Relaxed structures: ZrNb3N4

Films of ZrNb3N4 with (11-20) faces were cut to different thicknesses. Each has the bulk's composition, and bare surfaces. The in-plane lattice was held at the bulk's, and all atoms relaxed.

ZrNb3N4 (P-6m2), relaxed in r2SCAN:
{"group": "P-6m2", "cell": {"a": 3.013, "c": 11.15}, "sites": [["N", "2g", 0, 0, 0.1311], ["N", "2g", 0, 0, 0.3758], ["Nb", "1f", "2/3", "1/3", 0.5], ["Nb", "2h", "1/3", "2/3", 0.2505], ["Zr", "1e", "2/3", "1/3", 0]]}

The (11-20) surface of ZrNb3N4 (P-6m2), 4.5 Å film, relaxed in r2SCAN:
24
Lattice="11.1499 0 0 0 5.2189 0 0 0 15.998" pbc="T T F"
Zr 0 4.073 6.491
Nb 2.86 1.168 6.637
Nb 8.29 1.168 6.637
N 1.458 2.597 6.554
N 4.208 2.614 6.572
N 6.942 2.614 6.572
N 9.692 2.597 6.554
Nb 5.575 4.073 6.633
Zr 0 1.645 7.999
Nb 5.575 1.59 7.999
Nb 2.793 3.615 7.999
Nb 8.356 3.615 7.999
N 1.419 5.193 7.999
N 4.201 5.202 7.999
N 6.949 5.202 7.999
N 9.731 5.193 7.999
Nb 2.86 1.168 9.361
Nb 8.29 1.168 9.361
N 1.458 2.597 9.444
N 4.208 2.614 9.426
N 6.942 2.614 9.426
N 9.692 2.597 9.444
Nb 5.575 4.073 9.365
Zr 0 4.073 9.507

The (11-20) surface of ZrNb3N4 (P-6m2), 4.5 Å film, relaxed in PBEsol:
24
Lattice="11.0277 0 0 0 5.1926 0 0 0 15.998" pbc="T T F"
Zr 0 4.078 6.505
Nb 2.817 1.143 6.647
Nb 8.211 1.143 6.647
N 1.447 2.595 6.561
N 4.16 2.595 6.574
N 6.868 2.595 6.574
N 9.581 2.595 6.561
Nb 5.514 4.059 6.646
Zr 0 1.641 7.999
Nb 5.514 1.588 7.999
Nb 2.763 3.589 7.999
Nb 8.265 3.589 7.999
N 1.402 5.165 7.999
N 4.154 5.177 7.999
N 6.874 5.177 7.999
N 9.626 5.165 7.999
Nb 2.817 1.143 9.351
Nb 8.211 1.143 9.351
N 1.447 2.595 9.437
N 4.16 2.595 9.424
N 6.868 2.595 9.424
N 9.581 2.595 9.437
Nb 5.514 4.059 9.352
Zr 0 4.078 9.493

The (11-20) surface of ZrNb3N4 (P-6m2), 6.0 Å film, relaxed in r2SCAN:
32
Lattice="11.1499 0 0 0 5.2189 0 0 0 17.4969" pbc="T T F"
Zr 0 4.078 6.426
N 1.46 2.609 6.542
N 9.69 2.609 6.542
Nb 2.824 1.146 6.625
Nb 8.326 1.146 6.625
N 4.198 2.598 6.608
N 6.952 2.598 6.608
Nb 5.575 4.082 6.647
N 1.45 0.003 7.892
N 9.7 0.003 7.892
Nb 5.575 1.634 7.991
Zr 0 1.688 7.971
Nb 2.8 3.571 7.973
Nb 8.35 3.571 7.973
N 4.197 5.208 7.964
N 6.953 5.208 7.964
Nb 2.8 0.962 9.524
Nb 8.35 0.962 9.524
N 4.197 2.598 9.533
N 6.953 2.598 9.533
Nb 5.575 4.243 9.506
Zr 0 4.298 9.526
N 1.45 2.613 9.605
N 9.7 2.613 9.605
Nb 5.575 1.473 10.85
Nb 2.824 3.755 10.871
Nb 8.326 3.755 10.871
N 4.198 5.208 10.889
N 6.952 5.208 10.889
N 1.46 5.218 10.955
N 9.69 5.218 10.955
Zr 0 1.468 11.071

The (11-20) surface of ZrNb3N4 (P-6m2), 6.0 Å film, relaxed in PBEsol:
32
Lattice="11.0277 0 0 0 5.1926 0 0 0 17.4969" pbc="T T F"
Zr 0 4.085 6.43
N 1.441 2.609 6.546
N 9.587 2.609 6.546
Nb 2.78 1.12 6.636
Nb 8.247 1.12 6.636
N 4.146 2.584 6.608
N 6.881 2.584 6.608
Nb 5.514 4.067 6.664
N 1.433 0.004 7.911
N 9.595 0.004 7.911
Nb 5.514 1.626 7.987
Zr 0 1.681 7.97
Nb 2.766 3.546 7.981
Nb 8.262 3.546 7.981
N 4.15 5.178 7.973
N 6.878 5.178 7.973
Nb 2.766 0.95 9.516
Nb 8.262 0.95 9.516
N 4.15 2.582 9.524
N 6.878 2.582 9.524
Nb 5.514 4.222 9.51
Zr 0 4.277 9.527
N 1.433 2.6 9.586
N 9.595 2.6 9.586
Nb 5.514 1.471 10.833
Nb 2.78 3.717 10.861
Nb 8.247 3.717 10.861
N 4.146 5.18 10.889
N 6.881 5.18 10.889
N 1.441 0.013 10.951
N 9.587 0.013 10.951
Zr 0 1.489 11.067

The (11-20) surface of ZrNb3N4 (P-6m2), 7.5 Å film, relaxed in r2SCAN:
40
Lattice="11.1499 0 0 0 5.2189 0 0 0 18.9959" pbc="T T F"
Zr 0 4.056 6.404
N 1.482 2.595 6.506
N 9.668 2.595 6.506
Nb 2.881 1.133 6.608
Nb 8.269 1.133 6.608
N 4.207 2.617 6.611
N 6.943 2.617 6.611
Nb 5.575 4.115 6.647
Zr 0 1.697 7.914
N 1.453 5.216 7.876
N 9.697 5.216 7.876
N 4.187 0.002 8.009
N 6.963 0.002 8.009
Nb 5.575 1.67 8.015
Nb 2.789 3.551 7.987
Nb 8.361 3.551 7.987
Nb 2.783 0.884 9.498
Nb 8.367 0.884 9.498
N 1.441 2.609 9.498
N 4.18 2.606 9.498
N 6.97 2.606 9.498
N 9.709 2.609 9.498
Zr 0 4.313 9.498
Nb 5.575 4.331 9.498
N 4.187 0.002 10.987
N 6.963 0.002 10.987
Nb 5.575 1.67 10.981
Nb 2.789 3.551 11.009
Nb 8.361 3.551 11.009
Zr 0 1.697 11.082
N 1.453 5.216 11.12
N 9.697 5.216 11.12
Nb 5.575 4.115 12.349
Nb 2.881 1.133 12.388
Nb 8.269 1.133 12.388
N 4.207 2.617 12.385
N 6.943 2.617 12.385
N 1.482 2.595 12.49
N 9.668 2.595 12.49
Zr 0 4.056 12.592

The (11-20) surface of ZrNb3N4 (P-6m2), 7.5 Å film, relaxed in PBEsol:
40
Lattice="11.0277 0 0 0 5.1926 0 0 0 18.9959" pbc="T T F"
Zr 0 4.068 6.406
N 1.461 2.601 6.523
N 9.567 2.601 6.523
Nb 2.831 1.108 6.623
Nb 8.197 1.108 6.623
N 4.154 2.601 6.605
N 6.873 2.601 6.605
Nb 5.514 4.095 6.666
Zr 0 1.689 7.922
N 1.433 5.19 7.9
N 9.594 5.19 7.9
Nb 5.514 1.657 8.011
Nb 2.759 3.529 7.993
Nb 8.269 3.529 7.993
N 4.14 5.191 8.018
N 6.888 5.191 8.018
Nb 2.753 0.879 9.498
Nb 8.275 0.879 9.498
N 1.43 2.599 9.498
N 4.139 2.582 9.498
N 6.888 2.582 9.498
N 9.598 2.599 9.498
Zr 0 4.305 9.498
Nb 5.514 4.297 9.498
Nb 5.514 1.657 10.985
Nb 2.759 3.529 11.003
Nb 8.269 3.529 11.003
N 4.14 5.191 10.978
N 6.888 5.191 10.978
Zr 0 1.689 11.074
N 1.433 5.19 11.096
N 9.594 5.19 11.096
Nb 5.514 4.095 12.33
Nb 2.831 1.108 12.373
Nb 8.197 1.108 12.373
N 4.154 2.601 12.391
N 6.873 2.601 12.391
N 1.461 2.601 12.473
N 9.567 2.601 12.473
Zr 0 4.068 12.59
